Orthorhombic Rb2MgClBr3 from first principles

The starting structure is a calculated one from the Alexandria database (agm004759900).

How was it computed?
Our DFT code relaxed the cell in HSE06, with our DFT code's soft PAW datasets, plane waves to 420 eV, Gaussian smearing of 0.02 eV. That geometry also served for the hybrid HSE12+SOC (our DFT code). A copy was also relaxed with r2SCAN (our DFT code) and the machine-learned potential PET-OMAD-S.

Computing times, on virtual CPUs of a shared AMD EPYC server
Method | k-points | One run
HSE06 (our DFT code) | 6×6×6 | 39 s on 6 CPUs
HSE06 (VASP) | 3×3×3 | not given
r2SCAN (our DFT code) | 6×6×6 | 73 s on 1 CPU
MS-B86bl (VASP) | 6×6×6 | not given
r2SCAN+D3(BJ) (our DFT code) | 6×6×6 | 35 s on 1 CPU
HSE12+SOC (our DFT code) | 3×3×3 | 2.6 min on 2 CPUs
PET-OMAD-S | n/a | under 1 s on 1 CPU
One run is the wall time to compute the 7-atom cell from scratch, at fixed geometry with those k-points, plus any analysis of its bands, orbitals and charges, which differs between methods. Semilocal runs correct the energies, forces and stresses of HSE06 (VASP) and HSE12+SOC (our DFT code) for a coarse k-mesh, and a single run's time leaves them out.

The formation energy's elemental references include the Br2 molecule. HSE12 is a refit of the screened hybrid HSE06, with more exact exchange.

Where are the atoms?
The crystal is orthorhombic, Immm (No. 71), with a = 5.038 Å, b = 5.349 Å, c = 17.205 Å. Its sites are Mg 2a (0, 0, 0); Cl 2b (1/2, 0, 0); Br 2d (0, 1/2, 0), 4i (0, 0, 0.1560); Rb 4i (0, 0, 0.3585). Mg has 4 Br at 2.67 to 2.68 and 2 Cl at 2.52 Å.

What does the calculation predict?
Property | Method and value
Band gap (eV) | HSE06 gives 5.20, r2SCAN gives 4.80, HSE12+SOC gives 5.52
Formation energy (eV/atom) | HSE06 gives −1.906, r2SCAN gives −2.067, PET-OMAD-S gives −1.830
Volume per atom (Å³) | HSE06 gives 33.12, r2SCAN gives 32.56, PET-OMAD-S gives 31.74
Bulk modulus (GPa) | PET-OMAD-S gives 19
Harmonic-mean electron mass (m_e) | r2SCAN gives 0.368, HSE12+SOC gives 0.352
Shear modulus (GPa) | PET-OMAD-S gives 9

In HSE06 the gap is indirect; the conduction edge is mainly Mg s and Br s.

What is known of its stability?
At 0 K, PBEsol in our DFT code finds no imaginary vibration at the zone centre.